Tetragonal Mg2MoPt3 from first principles

This crystal was modelled from Mg2TaPt3 (P4/mmm) by replacing Ta by Mo.

r2SCAN: meta-GGA DFT (our DFT code), gave the structure
HSE06: hybrid DFT (our DFT code), relaxed for itself

Computing times, on virtual CPUs of a shared AMD EPYC server
Method | k-points | One run
r2SCAN (our DFT code) | 14×14×4 | 69 s on 1 CPU
mBEEF (VASP) | 14×14×4 | not given
r2SCAN+SOC (our DFT code) | 14×14×4 | 2.2 min on 2 CPUs
HSE06 (our DFT code) | 11×11×3 | 39 s on 4 CPUs
One run is the wall time to compute the 6-atom cell from scratch, at fixed geometry with those k-points, plus any analysis of its bands, orbitals and charges, which differs between methods.

The plasma energy is the unscreened one, from the bands' slopes on the Fermi surface, which was sampled on a fine grid of its own, and not on the k-mesh. It is not the plasmon's energy, which is shifted by transitions between bands. Among metals that have been measured, Drude fits to optical data mostly come within 10% of such values for simple and noble metals. They are up to about 40% lower for transition metals and their compounds, and lower still for strongly correlated ones. The mean over directions is a root mean square. Spin-orbit coupling can matter with Pt: in tests on metals with 5d elements, it lowered the plasma energy by 5% typically and 17% at most. The product ρλ of resistivity and mean free path follows from the Fermi surface alone, which was sampled on a fine grid of its own, and not on the k-mesh. It assumes one mean free path λ for all electrons, and gives neither ρ nor λ by itself. The smaller it is, the less resistivity a thin film's or wire's surfaces add. As a guide to real films it is rough: among metals that have been measured, fits to resistivity against thickness match it for some, and are larger for most, at times tenfold. The mean over directions is a harmonic one, and can be far from the value in any one direction: here the values in the basal plane and along c differ by a factor of up to 1.6. Spin-orbit coupling can matter with Pt: in tests on W and Pt, it raised ρλ by 10 to 25%. HSE06 tends to make a metal's bands too wide and its moments too large, so a GGA is often nearer to measurement.

data_Mg2MoPt3
_symmetry_space_group_name_H-M 'P4/mmm'
_symmetry_Int_Tables_number 123
_cell_length_a 2.838
_cell_length_b 2.838
_cell_length_c 11.448
_cell_angle_alpha 90
_cell_angle_beta 90
_cell_angle_gamma 90
loop_
_atom_site_label
_atom_site_fract_x
_atom_site_fract_y
_atom_site_fract_z
Mg1 0 0 0.3369
Mo1 0 0 0
Pt1 0.5 0.5 0.5
Pt2 0.5 0.5 0.1647

Method | Formation energy (eV/atom) | Volume per atom (Å³) | Drude plasma energy (mean over directions), in eV | Resistivity times mean free path, ρλ (mean over directions), in 10⁻¹⁶ Ω m²
r2SCAN | −0.671 | 15.37 | 5.71 | 11.8
HSE06 | −0.712 | 15.28 | n/a | n/a

It has no band gap in r2SCAN, and the states at the Fermi level are mainly Mo d and Pt d. It has none in HSE06 either. The force field EAM has no result, as it relaxes the crystal to another structure.

At 0 K, PBEsol in the program VASP finds no imaginary vibration at the zone centre.